Crystal record: CsTlI3 (Pm-3m)

This crystal was derived from CsTlCl3 (Fm-3m) by replacing Cl by I.

Method
VASP relaxed the cell in LDA, with PBE PAW potentials (I, Cs_sv, Tl_d), a 520 eV cutoff, Gaussian smearing of 0.1 eV. A copy was also relaxed with the machine-learned potential SevenNet-l3i5.

Computing times, on virtual CPUs of a shared server
Method | k-points | One run
LDA (VASP) | 6×6×6 | 4.8 min on 2 CPUs
mBJ (VASP) | 6×6×6 | 5.5 min on 2 CPUs
SevenNet-l3i5 | n/a | under 1 s on 1 CPU
One run is the wall time to compute the 10-atom cell from scratch, at fixed geometry with those k-points, plus any analysis of its bands, orbitals and charges, which differs between methods.

A machine-learned potential finds that this structure, once disturbed, distorts and gains at least 6 meV per atom. The formation energy's elemental references include the I2 molecule.

Structure
data_CsTlI3
_symmetry_space_group_name_H-M 'Pm-3m'
_symmetry_Int_Tables_number 221
_cell_length_a 6.01
_cell_length_b 6.01
_cell_length_c 6.01
_cell_angle_alpha 90
_cell_angle_beta 90
_cell_angle_gamma 90
loop_
_atom_site_label
_atom_site_fract_x
_atom_site_fract_y
_atom_site_fract_z
I1 0 0 0.5
Cs1 0.5 0.5 0.5
Tl1 0 0 0

Tl has 6 I at 3.00 Å.

Properties
Property | LDA | SevenNet-l3i5
Formation energy (eV/atom) | −1.146 | −0.975
Volume per atom (Å³) | 43.41 | 49.27
Bulk modulus (GPa) | n/a | 13
Shear modulus (GPa) | n/a | 5
Debye temperature from elasticity (K) | n/a | 96

It has no band gap in LDA.

Stability
At 0 K, local-orbital PBEsol in the program SIESTA finds a vibration that is very soft or unstable.